Relaxed structures from a DFT study of Ru on Ge's site in GeSe (Pnma)

They can include metastable forms and reference structures, such as a clean host or a free molecule. Learned potentials proposed many of the starting structures, and made any amorphous part.

A periodic cell (Ge23RuSe24), relaxed in r2SCAN+rVV10:
48
Lattice="0 -3.7969 -9.0978 0 -11.3908 0 -10.9665 0 -4.5489" pbc="T T T"
Ge -9.742 -10.456 -13.073
Ge -9.779 -6.622 -13.062
Ru -10.548 -14.227 -12.8
Se -9.558 -12.359 -11.402
Se -9.344 -8.538 -11.435
Se -9.531 -4.72 -11.402
Ge -7.012 -12.388 -11.066
Ge -6.964 -4.634 -11.112
Ge -6.831 -8.516 -10.987
Ge -1.19 -8.532 -9.522
Se -7.109 -10.472 -9.337
Se -7.052 -6.554 -9.345
Se -7.089 -2.844 -9.305
Se -3.508 -12.408 -8.971
Se -3.696 -8.551 -9.016
Se -3.45 -4.71 -9.022
Ge -9.565 -10.43 -8.771
Ge -9.513 -6.599 -8.781
Ge -9.53 -2.892 -8.748
Ge -4.064 -10.483 -7.353
Ge -4.052 -6.614 -7.387
Ge -3.975 -2.895 -7.365
Se -9.326 -12.372 -7.105
Se -9.316 -8.51 -7.102
Se -9.238 -4.756 -7.035
Se -1.637 -10.403 -6.677
Se -1.639 -6.644 -6.674
Se -1.508 -2.867 -6.65
Ge -6.859 -4.727 -6.257
Ge -7.059 -12.16 -6.126
Ge -7.05 -8.7 -6.117
Ge -1.245 -12.273 -4.998
Ge -1.373 -8.524 -4.959
Ge -1.187 -4.818 -4.939
Se -7.29 -6.645 -4.592
Se -7.328 -2.818 -4.605
Se -3.748 -12.414 -4.501
Se -8.092 -10.435 -4.549
Se -3.856 -8.53 -4.463
Se -3.672 -4.764 -4.317
Ge -4.135 -10.503 -2.829
Ge -4.016 -6.698 -2.659
Ge -3.942 -2.825 -2.668
Se -1.617 -10.42 -2.376
Se -1.433 -2.771 -2.086
Se -1.505 -6.725 -2.044
Ge -0.982 -0.663 -0.577
Ge -1.069 -8.822 -0.524

A periodic cell (Ge23RuSe24, charge +2), relaxed in r2SCAN+rVV10:
48
Lattice="0 -3.7969 -9.0978 0 -11.3908 0 -10.9665 0 -4.5489" pbc="T T T"
Ge -10.029 -10.486 -12.887
Ge -10.026 -6.62 -12.9
Ru -10.488 -14.252 -12.727
Se -9.534 -12.453 -11.321
Se -9.399 -8.548 -11.337
Se -9.514 -4.674 -11.325
Ge -6.961 -4.628 -11.154
Ge -6.98 -12.355 -11.139
Ge -6.857 -8.492 -11.088
Se -7.013 -10.45 -9.411
Se -6.996 -6.533 -9.411
Se -6.974 -2.805 -9.38
Se -3.452 -12.39 -9.023
Se -3.586 -8.556 -9.018
Se -3.424 -4.707 -9.032
Ge -9.448 -10.451 -8.824
Ge -9.43 -6.611 -8.806
Ge -9.39 -2.9 -8.781
Ge -4.018 -10.489 -7.402
Ge -4.01 -6.626 -7.418
Ge -3.962 -2.864 -7.414
Se -9.288 -12.369 -7.159
Se -9.305 -8.522 -7.163
Se -9.248 -4.753 -7.085
Se -1.515 -2.839 -6.661
Se -1.617 -10.389 -6.612
Se -1.617 -6.628 -6.611
Ge -7.004 -12.272 -6.104
Ge -7.05 -8.676 -6.065
Ge -6.881 -4.772 -6.137
Ge -1.322 -12.265 -4.929
Ge -1.376 -8.505 -4.885
Ge -1.273 -4.76 -4.891
Se -8.075 -10.482 -4.605
Se -7.51 -6.671 -4.567
Se -7.502 -2.844 -4.579
Se -3.811 -12.411 -4.498
Se -3.853 -8.523 -4.455
Se -3.724 -4.742 -4.346
Ge -4.132 -10.487 -2.825
Ge -4.003 -6.69 -2.663
Ge -3.976 -2.825 -2.668
Se -1.611 -10.44 -2.384
Se -1.477 -6.717 -2.115
Se -1.44 -2.748 -2.136
Ge -1.018 -8.806 -0.556
Ge -0.981 -0.682 -0.572
Ge -1.123 -4.728 -0.53

A periodic cell (Ge23RuSe24, charge -2), relaxed in r2SCAN+rVV10:
48
Lattice="0 -3.7969 -9.0978 0 -11.3908 0 -10.9665 0 -4.5489" pbc="T T T"
Ge -9.862 -10.391 -13.075
Ge -9.776 -6.631 -12.923
Ru -10.494 -14.356 -12.659
Se -9.564 -12.332 -11.393
Se -9.292 -8.581 -11.355
Se -9.358 -4.854 -11.204
Ge -7.018 -12.382 -11.08
Ge -6.849 -4.745 -10.968
Ge -6.763 -8.54 -10.886
Se -7.091 -10.512 -9.288
Se -7.076 -2.825 -9.303
Se -6.983 -6.651 -9.167
Se -3.284 -12.339 -9.071
Se -3.669 -8.518 -9.007
Se -3.388 -4.654 -9
Ge -9.492 -6.604 -8.875
Ge -9.567 -10.464 -8.759
Ge -9.54 -2.867 -8.786
Ge -4.006 -10.555 -7.455
Ge -3.947 -6.582 -7.352
Ge -3.929 -2.742 -7.45
Se -9.329 -12.397 -7.095
Se -9.335 -8.54 -7.07
Se -9.319 -4.75 -7.086
Se -1.618 -10.372 -6.629
Se -1.573 -6.605 -6.569
Se -1.525 -2.862 -6.574
Ge -6.926 -4.741 -6.297
Ge -7.06 -12.175 -6.098
Ge -7.087 -8.748 -6.078
Ge -1.304 -12.261 -4.936
Ge -1.422 -8.504 -4.895
Ge -1.396 -4.822 -4.651
Se -7.378 -6.65 -4.649
Se -7.347 -2.843 -4.613
Se -3.819 -12.328 -4.509
Se -8.089 -10.521 -4.459
Se -3.931 -8.542 -4.491
Se -3.903 -4.651 -4.531
Ge -4.053 -10.436 -2.757
Ge -4.168 -6.603 -2.827
Ge -4.037 -2.8 -2.757
Se -1.552 -10.345 -2.379
Se -1.728 -6.566 -2.373
Se -1.545 -2.734 -2.219
Ge -1.252 -4.742 -0.71
Ge -0.953 -0.433 -0.488
Ge -0.524 -8.821 -0.339

A periodic cell (Ge23RuSe24, charge -2, atomic moments summing to 1.5 μB), relaxed in r2SCAN+rVV10:
48
Lattice="0 -3.7969 -9.0978 0 -11.3908 0 -10.9665 0 -4.5489" pbc="T T T"
Ge -9.873 -10.457 -12.987
Ge -9.844 -6.616 -12.982
Ru -10.469 -14.259 -12.644
Se -9.349 -8.533 -11.375
Se -9.462 -12.289 -11.297
Se -9.418 -4.81 -11.281
Ge -6.932 -12.323 -11.025
Ge -6.892 -4.685 -11.034
Ge -6.807 -8.507 -10.945
Se -7.049 -10.432 -9.268
Se -7.029 -6.596 -9.254
Se -7.059 -2.819 -9.292
Se -3.308 -12.379 -9.057
Se -3.671 -8.556 -9.035
Se -3.311 -4.714 -9.008
Ge -9.539 -10.434 -8.801
Ge -9.526 -6.6 -8.845
Ge -9.524 -2.862 -8.797
Ge -3.968 -10.538 -7.43
Ge -3.966 -6.59 -7.389
Ge -3.89 -2.843 -7.435
Se -9.33 -12.362 -7.115
Se -9.333 -8.509 -7.092
Se -9.326 -4.741 -7.078
Se -1.592 -10.401 -6.624
Se -1.612 -6.663 -6.574
Se -1.493 -2.852 -6.561
Ge -6.94 -4.737 -6.288
Ge -7.058 -12.146 -6.111
Ge -7.077 -8.687 -6.106
Ge -1.312 -12.286 -4.921
Ge -1.432 -8.531 -4.87
Ge -1.405 -4.825 -4.655
Se -7.411 -6.627 -4.625
Se -3.94 -4.735 -4.612
Se -7.396 -2.817 -4.64
Se -3.827 -12.358 -4.509
Se -8.058 -10.446 -4.498
Se -3.932 -8.602 -4.467
Ge -4.161 -6.639 -2.843
Ge -4.086 -2.888 -2.827
Ge -4.021 -10.502 -2.712
Se -1.511 -10.428 -2.351
Se -1.709 -6.65 -2.353
Se -1.627 -2.868 -2.37
Ge -1.273 -4.757 -0.756
Ge -0.723 -0.593 -0.454
Ge -0.749 -8.943 -0.403

A periodic cell (Ge23RuSe24, charge -4), relaxed in r2SCAN+rVV10:
48
Lattice="0 -3.7969 -9.0978 0 -11.3908 0 -10.9665 0 -4.5489" pbc="T T T"
Se -9.42 -12.397 -11.704
Se -9.395 -4.601 -11.711
Se -9.514 -8.49 -11.54
Ge -6.935 -4.654 -10.96
Ge -7.003 -12.269 -10.936
Ge -7.047 -8.462 -10.912
Se -7.359 -2.786 -9.25
Se -7.332 -10.375 -9.22
Se -7.281 -6.56 -9.199
Se -3.96 -4.78 -9.164
Se -3.754 -12.403 -9.097
Se -3.916 -8.603 -9.146
Ge -9.771 -10.545 -8.507
Ge -9.71 -6.534 -8.518
Ge -9.778 -2.8 -8.505
Ge -4.243 -10.544 -7.522
Ge -4.192 -6.653 -7.46
Ge -4.378 -2.898 -7.544
Se -9.286 -4.669 -6.87
Se -1.829 -10.484 -6.749
Se -9.354 -8.777 -6.691
Se -1.791 -6.677 -6.694
Se -1.936 -2.949 -6.699
Se -9.168 -12.104 -6.62
Ge -6.721 -4.7 -6.261
Ge -6.27 -12.269 -6.011
Ge -5.945 -8.506 -5.918
Ge -1.481 -12.446 -5.13
Ge -1.452 -8.565 -5.099
Ge -1.509 -4.73 -4.717
Se -7.117 -6.579 -4.583
Se -4.076 -4.833 -4.587
Se -7.11 -2.85 -4.557
Ru -9.425 -10.387 -4.512
Se -3.953 -12.379 -4.403
Se -6.931 -10.396 -4.435
Se -3.918 -8.666 -4.339
Ge -9.696 -2.756 -4.155
Ge -9.652 -6.655 -4.145
Ge -4.23 -6.655 -2.766
Ge -4.259 -3.001 -2.813
Ge -4.067 -10.65 -2.369
Se -1.769 -6.662 -2.405
Se -1.792 -2.903 -2.404
Se -1.575 -10.552 -2.344
Ge -1.441 -4.766 -0.786
Ge -0.432 -8.95 -0.611
Ge -0.446 -0.367 -0.315

A periodic cell (Ge23RuSe24, charge -3, atomic moments summing to 0.8 μB), relaxed in r2SCAN+rVV10:
48
Lattice="0 -3.7969 -9.0978 0 -11.3908 0 -10.9665 0 -4.5489" pbc="T T T"
Se -9.444 -12.435 -11.727
Se -9.424 -4.612 -11.663
Se -9.493 -8.511 -11.536
Ge -7.021 -12.287 -10.954
Ge -7.012 -8.459 -10.936
Ge -6.98 -4.678 -10.869
Se -7.313 -10.376 -9.272
Se -7.265 -6.608 -9.154
Se -7.335 -2.753 -9.203
Se -3.742 -12.418 -9.091
Se -3.897 -8.586 -9.148
Se -3.893 -4.767 -9.091
Ge -9.763 -10.466 -8.581
Ge -9.713 -6.626 -8.51
Ge -9.748 -2.718 -8.422
Ge -4.239 -10.553 -7.551
Ge -4.202 -6.645 -7.468
Ge -4.383 -2.888 -7.512
Se -9.319 -4.703 -6.873
Se -9.108 -12.117 -6.776
Se -1.835 -10.474 -6.754
Se -9.322 -8.698 -6.821
Se -1.791 -6.696 -6.684
Se -1.935 -2.941 -6.692
Ge -6.763 -4.691 -6.258
Ge -6.281 -12.262 -6.047
Ge -6.01 -8.531 -5.907
Ge -1.484 -12.42 -5.134
Ge -1.469 -8.587 -5.086
Ge -1.548 -4.772 -4.771
Se -7.106 -6.586 -4.572
Se -4.05 -4.829 -4.557
Se -7.137 -2.82 -4.581
Ru -9.451 -10.414 -4.541
Se -6.942 -10.412 -4.464
Se -3.949 -12.378 -4.397
Se -3.931 -8.662 -4.327
Ge -9.65 -6.655 -4.139
Ge -9.705 -2.753 -4.118
Ge -4.217 -2.985 -2.788
Ge -4.215 -6.657 -2.731
Ge -4.07 -10.614 -2.454
Se -1.76 -6.644 -2.411
Se -1.769 -2.914 -2.367
Se -1.562 -10.564 -2.331
Ge -1.416 -4.777 -0.76
Ge -0.441 -8.946 -0.618
Ge -0.513 -0.348 -0.228

A periodic cell (Ge23RuSe24, charge -1, atomic moments summing to 0.8 μB), relaxed in r2SCAN+rVV10:
48
Lattice="0 -3.7969 -9.0978 0 -11.3908 0 -10.9665 0 -4.5489" pbc="T T T"
Ge -9.796 -10.477 -13.048
Ge -9.768 -6.628 -12.985
Ru -10.512 -14.317 -12.709
Se -9.563 -12.385 -11.384
Se -9.335 -8.589 -11.41
Se -9.429 -4.82 -11.283
Ge -7.006 -12.395 -11.063
Ge -6.904 -4.704 -11.032
Ge -6.808 -8.539 -10.932
Se -7.106 -10.497 -9.312
Se -7.037 -6.617 -9.252
Se -7.071 -2.843 -9.305
Se -3.317 -12.34 -9.052
Se -3.655 -8.512 -9.007
Se -3.427 -4.666 -8.988
Ge -9.569 -10.463 -8.752
Ge -9.519 -6.609 -8.817
Ge -9.525 -2.882 -8.775
Ge -4.008 -10.513 -7.432
Ge -3.996 -6.602 -7.352
Ge -3.939 -2.765 -7.418
Se -9.308 -12.394 -7.103
Se -9.336 -8.529 -7.072
Se -9.286 -4.751 -7.058
Se -1.623 -10.367 -6.631
Se -1.603 -6.606 -6.584
Se -1.524 -2.853 -6.604
Ge -6.895 -4.728 -6.264
Ge -7.039 -12.166 -6.107
Ge -7.079 -8.726 -6.084
Ge -1.283 -12.254 -4.959
Ge -1.413 -8.499 -4.9
Ge -1.352 -4.816 -4.744
Se -7.345 -6.643 -4.612
Se -7.333 -2.827 -4.607
Se -3.793 -12.333 -4.498
Se -8.088 -10.493 -4.502
Se -3.903 -8.517 -4.465
Se -3.842 -4.632 -4.446
Ge -4.085 -10.433 -2.776
Ge -4.089 -6.598 -2.75
Ge -3.996 -2.755 -2.699
Se -1.571 -10.385 -2.367
Se -1.63 -6.553 -2.306
Se -1.475 -2.691 -2.122
Ge -1.196 -4.733 -0.62
Ge -0.997 -0.578 -0.531
Ge -0.746 -8.896 -0.419

A periodic cell (Ge23RuSe24, charge +1, atomic moments summing to 0.7 μB), relaxed in r2SCAN+rVV10:
48
Lattice="0 -3.7969 -9.0978 0 -11.3908 0 -10.9665 0 -4.5489" pbc="T T T"
Ge -9.815 -10.469 -13.003
Ge -9.809 -6.611 -13.011
Ru -10.534 -14.231 -12.777
Se -9.55 -12.409 -11.392
Se -9.328 -8.536 -11.397
Se -9.517 -4.687 -11.396
Ge -6.993 -12.367 -11.083
Ge -6.963 -4.61 -11.111
Ge -6.811 -8.49 -10.988
Ge -1.186 -8.539 -9.532
Se -7.075 -10.456 -9.359
Se -7.028 -6.514 -9.357
Se -7.053 -2.811 -9.329
Se -3.495 -12.424 -8.988
Se -3.689 -8.569 -9.029
Se -3.467 -4.716 -9.015
Ge -9.524 -10.435 -8.785
Ge -9.479 -6.581 -8.789
Ge -9.485 -2.873 -8.748
Ge -4.059 -10.506 -7.384
Ge -4.061 -6.647 -7.394
Ge -3.993 -2.887 -7.375
Se -9.309 -12.355 -7.119
Se -9.316 -8.496 -7.124
Se -9.242 -4.735 -7.044
Se -1.635 -10.426 -6.67
Se -1.636 -6.645 -6.675
Se -1.519 -2.856 -6.662
Ge -6.853 -4.731 -6.209
Ge -7.015 -12.179 -6.125
Ge -7.043 -8.677 -6.106
Ge -1.276 -12.277 -4.973
Ge -1.37 -8.529 -4.967
Ge -1.238 -4.808 -4.935
Se -8.065 -10.441 -4.582
Se -7.355 -6.641 -4.583
Se -7.357 -2.803 -4.594
Se -3.772 -12.421 -4.512
Se -3.844 -8.546 -4.477
Se -3.685 -4.768 -4.322
Ge -4.147 -10.501 -2.841
Ge -4.006 -6.726 -2.668
Ge -3.96 -2.825 -2.677
Se -1.639 -10.448 -2.373
Se -1.446 -2.758 -2.07
Se -1.491 -6.737 -2.043
Ge -1.031 -0.681 -0.561
Ge -1.06 -8.85 -0.538

A periodic cell (Ge23RuSe24, charge -2), relaxed in r2SCAN+rVV10:
48
Lattice="0 -3.7969 -9.0978 0 -11.3908 0 -10.9665 0 -4.5489" pbc="T T T"
Ge -9.955 -6.664 -13.049
Ge -9.829 -10.391 -12.906
Ru -10.499 -14.105 -12.698
Se -9.548 -4.716 -11.384
Se -9.353 -8.461 -11.284
Se -9.408 -12.191 -11.214
Ge -7.006 -4.548 -11.09
Ge -6.903 -12.208 -10.937
Ge -6.81 -8.411 -10.915
Se -7.067 -6.451 -9.3
Se -7.104 -2.751 -9.26
Se -6.992 -10.315 -9.183
Se -3.444 -12.496 -9.008
Se -3.659 -8.643 -9.045
Se -3.25 -4.81 -9.007
Ge -9.501 -10.302 -8.877
Ge -9.555 -6.518 -8.796
Ge -9.569 -2.777 -8.755
Ge -3.993 -10.564 -7.389
Ge -4.001 -6.654 -7.432
Ge -3.922 -3.016 -7.422
Se -9.376 -12.228 -7.116
Se -9.337 -8.401 -7.087
Se -9.339 -4.664 -7.03
Se -1.611 -10.476 -6.623
Se -1.64 -6.772 -6.601
Se -1.501 -2.854 -6.588
Ge -6.949 -4.636 -6.253
Ge -7.11 -12.062 -6.097
Ge -7.08 -8.568 -6.097
Ge -1.348 -12.348 -4.895
Ge -1.447 -8.618 -4.846
Ge -1.358 -4.853 -4.8
Se -7.383 -6.525 -4.573
Se -3.892 -4.898 -4.598
Se -7.472 -2.721 -4.63
Se -3.856 -12.455 -4.519
Se -8.081 -10.316 -4.507
Se -3.953 -8.686 -4.441
Ge -4.094 -3.02 -2.854
Ge -4.119 -6.763 -2.784
Ge -4.073 -10.631 -2.703
Se -1.57 -10.553 -2.376
Se -1.658 -3.001 -2.412
Se -1.628 -6.844 -2.202
Ge -1.245 -4.806 -0.731
Ge -1.011 -9.053 -0.501
Ge -0.436 -0.656 -0.416

A periodic cell (Ge47RuSe48), relaxed in r2SCAN+rVV10:
96
Lattice="-10.9665 0 9.0978 10.9665 0 9.0978 0 11.3908 9.0978" pbc="T T T"
Se -1.528 0.944 2.43
Ge -1.282 2.947 4.09
Se 3.819 0.955 4.39
Ge 1.36 0.952 5.025
Ge 1.328 4.75 5.021
Ge -4.121 0.947 6.27
Se 1.62 2.854 6.726
Se 1.625 6.659 6.699
Se -1.627 0.948 6.855
Se -1.626 4.788 6.884
Ge 4.116 2.868 7.251
Ge -1.396 2.856 8.56
Ge -1.336 6.687 8.603
Se 3.912 0.95 8.96
Se 3.88 4.758 8.971
Se -8.086 0.95 9.066
Se -3.909 2.844 9.111
Se -3.85 6.686 9.1
Se 7.387 2.777 9.171
Ge 1.413 0.952 9.538
Ge 1.382 4.749 9.54
Ge 1.277 8.572 9.624
Ru -10.597 0.964 9.926
Ge -4.134 0.949 10.829
Ge 6.935 0.944 10.83
Ge 6.885 4.699 10.807
Ge -4.155 4.77 10.8
Ge -4.074 8.584 10.811
Se 1.651 2.852 11.241
Se -1.632 0.947 11.347
Se -9.61 2.824 11.332
Se -1.649 4.741 11.35
Se 1.616 6.636 11.253
Se 1.352 10.481 11.324
Se -1.611 8.504 11.434
Ge -7.057 2.778 11.693
Ge 3.907 10.524 11.694
Ge 4.153 2.861 11.817
Ge -6.854 6.619 11.808
Ge 4.118 6.682 11.805
Ge -1.365 2.849 13.042
Ge -1.329 6.59 13.1
Ge -1.278 10.336 13.193
Se -7.169 4.688 13.447
Se 3.801 8.609 13.446
Se 3.88 0.954 13.514
Se 3.883 4.769 13.509
Se -7.087 8.528 13.513
Se -3.863 2.87 13.626
Se 7.162 2.861 13.672
Se -3.815 6.583 13.748
Se 7.144 6.708 13.748
Se -3.8 10.422 13.675
Ge 1.373 0.953 13.971
Ge 1.376 4.797 14.007
Ge 1.33 8.549 14.112
Ge -4.199 0.951 15.278
Ge -4.037 4.671 15.45
Ge 6.851 4.761 15.389
Ge -4.114 8.526 15.393
Ge 6.931 8.619 15.451
Se 1.537 2.885 15.656
Se -1.659 0.944 15.751
Se 1.627 6.639 15.79
Se 1.62 10.443 15.822
Se -1.623 8.497 15.983
Se -1.503 4.63 16.056
Se 9.463 8.662 16.057
Ge 4.116 10.427 16.347
Ge 4.103 6.596 16.385
Ge -6.865 6.704 16.387
Ge 3.867 2.663 16.556
Ge -7.096 10.636 16.553
Ge -1.1 2.545 17.585
Ge 9.88 10.747 17.59
Ge -1.339 6.599 17.705
Ge -1.4 10.433 17.66
Se 3.759 4.71 18.11
Se 3.881 8.538 18.07
Se -7.206 8.591 18.11
Se -3.852 6.606 18.202
Se -3.911 10.446 18.208
Se 7.397 10.505 18.269
Ge 1.381 8.549 18.632
Ge 1.274 4.725 18.717
Ge -4.163 8.522 19.898
Se 1.613 6.661 20.349
Se 1.65 10.441 20.339
Se -1.655 8.545 20.446
Se -1.619 4.785 20.532
Ge 4.149 10.437 20.919
Ge -1.366 10.436 22.139
Ge -1.338 6.697 22.199
Se -3.863 10.422 22.729
Ge 1.374 8.498 23.107
Se 1.538 10.411 24.754

A periodic cell (Ge47RuSe48, charge -2), relaxed in r2SCAN+rVV10:
96
Lattice="-10.9665 0 9.0978 10.9665 0 9.0978 0 11.3908 9.0978" pbc="T T T"
Se -1.529 0.965 2.435
Ge -1.252 2.976 4.072
Se 3.844 0.95 4.449
Ge 1.376 0.961 5.04
Ge 1.346 4.752 5.046
Ge -4.104 1.008 6.298
Se 1.672 2.864 6.747
Se 1.66 6.659 6.728
Se -1.611 0.992 6.898
Se -1.587 4.804 6.934
Ge 4.189 2.871 7.283
Ge -1.375 2.884 8.612
Ge -1.309 6.741 8.637
Se 3.928 0.941 8.97
Se 3.917 4.756 9.005
Se 7.43 2.868 9.121
Se -3.825 6.727 9.138
Se -8.042 0.872 9.156
Se -3.884 2.872 9.172
Ge 1.43 0.948 9.53
Ge 1.42 4.745 9.577
Ge 1.306 8.56 9.77
Ru -10.557 0.855 10.006
Ge 6.915 1.071 10.735
Ge 6.863 4.686 10.743
Ge -4.007 8.696 10.791
Ge -4.1 0.961 10.886
Ge -4.106 4.82 10.855
Se 1.675 2.828 11.249
Se 1.684 6.57 11.333
Se -1.605 0.951 11.398
Se -9.593 2.838 11.351
Se -1.617 4.793 11.419
Se -1.579 8.58 11.43
Se 1.538 10.317 11.55
Ge -7.057 2.754 11.714
Ge -6.859 6.616 11.803
Ge 4.174 2.827 11.85
Ge 4.192 6.613 11.912
Ge 4.032 10.412 11.864
Ge -1.38 2.883 13.107
Ge -1.392 6.621 13.235
Ge -1.305 10.394 13.188
Se 3.886 0.926 13.531
Se -7.155 4.693 13.451
Se -7.095 8.524 13.513
Se -3.88 2.882 13.592
Se 3.892 4.696 13.587
Se -3.924 6.763 13.569
Se 3.908 8.494 13.629
Se 7.183 2.897 13.701
Se -3.825 10.523 13.661
Se 7.162 6.721 13.799
Ge 1.371 0.914 14.025
Ge 1.369 4.771 14.074
Ge 1.39 8.554 14.066
Ge -4.062 4.821 15.297
Ge -4.166 8.61 15.331
Ge -4.057 1.008 15.354
Ge 6.894 4.782 15.436
Ge 6.992 8.643 15.511
Se -1.551 1.022 15.712
Se 1.582 2.837 15.721
Se -1.615 4.858 15.666
Se 1.626 6.607 15.834
Se 1.627 10.435 15.817
Se -1.668 8.605 15.938
Se 9.5 8.692 16.102
Ge 4.124 10.412 16.348
Ge 4.096 6.546 16.408
Ge -6.818 6.708 16.434
Ge 3.917 2.602 16.65
Ge -7.046 10.597 16.614
Ge -1.356 6.573 17.47
Ge 9.926 10.924 17.622
Ge -0.567 2.566 17.745
Ge -1.416 10.452 17.676
Se 3.886 8.517 18.067
Se 3.786 4.662 18.161
Se -3.845 6.614 18.159
Se -7.168 8.568 18.168
Se -3.916 10.47 18.235
Se 7.417 10.618 18.209
Ge 1.378 8.539 18.629
Ge 1.265 4.749 18.708
Ge -4.125 8.5 19.884
Se 1.661 10.437 20.327
Se 1.601 6.67 20.368
Se -1.628 4.818 20.546
Se -1.635 8.543 20.471
Ge 4.166 10.426 20.92
Ge -1.327 6.697 22.221
Ge -1.362 10.441 22.198
Se -3.847 10.44 22.778
Ge 1.365 8.489 23.15
Se 1.582 10.388 24.803

A periodic cell (Ge47RuSe48, charge -1, atomic moments summing to 0.8 μB), relaxed in r2SCAN+rVV10:
96
Lattice="-10.9665 0 9.0978 10.9665 0 9.0978 0 11.3908 9.0978" pbc="T T T"
Se -1.519 0.969 2.445
Ge -1.267 2.983 4.09
Se 3.834 0.951 4.412
Ge 1.37 0.96 5.024
Ge 1.342 4.756 5.023
Ge -4.116 1.002 6.282
Se 1.643 2.865 6.727
Se 1.644 6.665 6.705
Se -1.624 0.994 6.882
Se -1.609 4.813 6.916
Ge 4.147 2.876 7.256
Ge -1.395 2.889 8.595
Ge -1.322 6.722 8.633
Se 3.923 0.959 8.964
Se 3.904 4.76 8.98
Se -8.064 0.917 9.116
Se 7.481 2.837 9.133
Se -3.838 6.722 9.134
Se -3.904 2.876 9.15
Ge 1.421 0.96 9.531
Ge 1.405 4.751 9.554
Ge 1.301 8.557 9.695
Ru -10.563 0.91 9.982
Ge 6.946 1.04 10.775
Ge 6.894 4.698 10.756
Ge -4.128 4.81 10.84
Ge -4.041 8.655 10.818
Ge -4.116 0.969 10.864
Se 1.664 2.849 11.242
Se -9.598 2.839 11.348
Se 1.657 6.6 11.291
Se -1.621 0.966 11.382
Se -1.635 4.781 11.401
Se -1.595 8.556 11.445
Se 1.45 10.379 11.436
Ge -7.052 2.771 11.704
Ge 4.164 2.854 11.833
Ge -6.86 6.626 11.793
Ge 3.969 10.461 11.775
Ge 4.161 6.65 11.862
Ge -1.377 2.881 13.091
Ge -1.38 6.631 13.177
Ge -1.299 10.383 13.208
Se -7.158 4.702 13.441
Se 3.886 0.947 13.52
Se -7.093 8.537 13.5
Se 3.864 8.554 13.544
Se -3.874 2.891 13.619
Se 3.885 4.74 13.553
Se -3.891 6.697 13.648
Se 7.171 2.902 13.686
Se -3.824 10.501 13.661
Se 7.152 6.733 13.777
Ge 1.372 0.939 13.99
Ge 1.363 4.798 14.038
Ge 1.365 8.554 14.089
Ge -4.121 1.001 15.331
Ge -4.037 4.775 15.381
Ge 6.871 4.79 15.415
Ge -4.148 8.593 15.354
Ge 6.963 8.647 15.489
Se -1.592 0.983 15.738
Se 1.546 2.87 15.682
Se -1.568 4.788 15.832
Se 1.628 6.638 15.809
Se 1.628 10.448 15.816
Se -1.655 8.584 15.946
Se 9.485 8.683 16.092
Ge 4.123 10.433 16.349
Ge 4.097 6.581 16.401
Ge -6.84 6.708 16.401
Ge 3.875 2.641 16.604
Ge -7.071 10.622 16.582
Ge -0.802 2.526 17.645
Ge -1.344 6.607 17.552
Ge 9.909 10.828 17.62
Ge -1.413 10.463 17.664
Se 3.752 4.696 18.138
Se 3.883 8.54 18.069
Se -7.183 8.582 18.131
Se -3.842 6.629 18.176
Se -3.916 10.475 18.223
Se 7.412 10.573 18.251
Ge 1.375 8.554 18.62
Ge 1.252 4.729 18.724
Ge -4.143 8.525 19.891
Se 1.599 6.67 20.344
Se 1.65 10.448 20.327
Se -1.615 4.824 20.545
Se -1.648 8.559 20.46
Ge 4.151 10.443 20.908
Ge -1.333 6.719 22.217
Ge -1.361 10.447 22.169
Se -3.852 10.45 22.765
Ge 1.371 8.5 23.122
Se 1.563 10.405 24.773

A periodic cell (Ge47RuSe48, charge -2), relaxed in r2SCAN+rVV10:
96
Lattice="-10.9665 0 9.0978 10.9665 0 9.0978 0 11.3908 9.0978" pbc="T T T"
Se -1.53 0.938 2.432
Ge -1.317 2.901 4.087
Se 3.832 0.973 4.462
Ge 1.359 0.96 5.05
Ge 1.358 4.757 4.997
Ge -4.119 0.882 6.296
Se 1.609 2.872 6.74
Se 1.605 6.706 6.756
Se -1.624 0.906 6.902
Se -1.679 4.682 6.862
Ge 4.112 2.905 7.257
Ge -1.386 6.711 8.409
Ge -1.435 2.826 8.592
Se 3.918 0.982 8.98
Se 3.871 4.797 8.979
Se 7.408 2.679 9.112
Se -3.877 6.666 9.077
Se -8.048 1.05 9.167
Se -3.935 2.809 9.159
Ge 1.416 0.973 9.541
Ge 1.364 4.777 9.546
Ge 1.257 8.556 9.635
Ru -10.558 1.058 9.998
Ge 6.905 0.832 10.74
Ge 6.934 4.593 10.79
Ge -4.138 4.778 10.815
Ge -4.116 8.601 10.756
Ge -4.114 0.918 10.902
Se 1.644 2.874 11.243
Se 1.592 6.642 11.291
Se -1.615 0.934 11.418
Se -1.639 4.735 11.373
Se -1.63 8.47 11.441
Se 1.365 10.475 11.358
Se -9.45 2.995 11.545
Ge 3.904 10.561 11.729
Ge 4.154 2.883 11.825
Ge 4.111 6.696 11.818
Ge -6.952 2.907 11.876
Ge -6.801 6.699 11.921
Ge -1.374 2.837 13.118
Ge -1.342 6.587 13.121
Ge -1.255 10.315 13.166
Se 3.876 0.987 13.537
Se 3.871 4.78 13.526
Se 3.808 8.617 13.467
Se -7.084 4.816 13.637
Se 7.028 6.522 13.59
Se -7.091 8.613 13.599
Se -3.868 2.846 13.677
Se 7.125 2.765 13.668
Se -3.795 10.391 13.69
Se -3.824 6.566 13.786
Ge 1.356 0.999 14.028
Ge 1.364 4.814 14.05
Ge 1.331 8.558 14.15
Ge 6.886 8.458 15.323
Ge -4.071 0.881 15.36
Ge 6.79 4.667 15.35
Ge -4.086 8.502 15.424
Ge -3.994 4.642 15.507
Se -1.561 0.887 15.709
Se 1.572 2.915 15.71
Se 9.332 8.424 15.701
Se 1.638 6.649 15.832
Se 1.653 10.447 15.854
Se -1.599 8.48 16.029
Se -1.479 4.606 16.098
Ge 4.132 6.608 16.43
Ge -6.883 6.771 16.416
Ge 4.177 10.444 16.391
Ge 3.914 2.718 16.619
Ge -7.069 10.708 16.665
Ge -1.044 2.387 17.614
Ge -1.334 6.553 17.741
Ge -1.389 10.4 17.711
Ge 10.394 10.737 17.744
Se 3.905 8.55 18.109
Se 3.793 4.746 18.173
Se -3.854 6.561 18.223
Se -7.192 8.646 18.178
Se 7.403 10.42 18.224
Se -3.903 10.407 18.27
Ge 1.406 8.568 18.675
Ge 1.302 4.752 18.858
Ge -4.134 8.461 19.948
Se 1.659 6.74 20.43
Se 1.657 10.48 20.354
Se -1.597 4.716 20.521
Se -1.64 8.492 20.517
Ge 4.158 10.476 20.95
Ge -1.404 10.389 22.223
Ge -1.408 6.658 22.325
Se -3.907 10.392 22.704
Ge 1.345 8.534 23.181
Se 1.563 10.472 24.83
